Crystal record: BaMgHfZrO6 (Pmmm)

BaMgHfZrO6 was built from Ba2HfZrO6 (P4/mmm; itself made from BaZrO3 by substitution) by replacing 50% of the Ba by Sr in an ordered pattern, then replacing Sr by Mg.

The geometry is from PBEsol (VASP, 520 eV cutoff) under symmetry constraints. Values from the machine-learned potential MACE-MPA-0 follow a separate relaxation.

Computing times, on virtual CPUs of a shared server
Method | k-points | One run
PBEsol (VASP) | 5×5×7 | 2.4 min on 1 CPU
MACE-MPA-0 | n/a | under 1 s on 1 CPU
One run is the wall time to compute the 10-atom cell from scratch, at fixed geometry with those k-points, plus any analysis of its bands, orbitals and charges, which differs between methods.

A machine-learned potential finds that this structure, once disturbed, distorts and gains at least 156 meV per atom.

Property | Method and value
Band gap (eV) | PBEsol gives 1.99
Formation energy (eV/atom) | PBEsol gives −3.045, MACE-MPA-0 gives −3.047
Volume per atom (Å³) | PBEsol gives 13.92, MACE-MPA-0 gives 14.36
Harmonic-mean electron mass (m_e) | PBEsol gives 0.382

In PBEsol the gap is indirect; the valence edge is mainly O p.

At 0 K, MACE-MPA-0 finds it unstable, with imaginary vibration at the zone centre (down to 231i cm⁻¹).

The crystal is orthorhombic, Pmmm (No. 47), with a = 4.108 Å, b = 5.819 Å, c = 5.824 Å. Its sites are O 4v (1/2, 0.246, 0.256), 1g (0, 1/2, 1/2), 1a (0, 0, 0); Zr 1b (1/2, 0, 0); Mg 1c (0, 0, 1/2); Ba 1e (0, 1/2, 0); Hf 1h (1/2, 1/2, 1/2). Hf has 6 O at 2.05 Å; Zr has 6 O at 2.05 to 2.07 Å.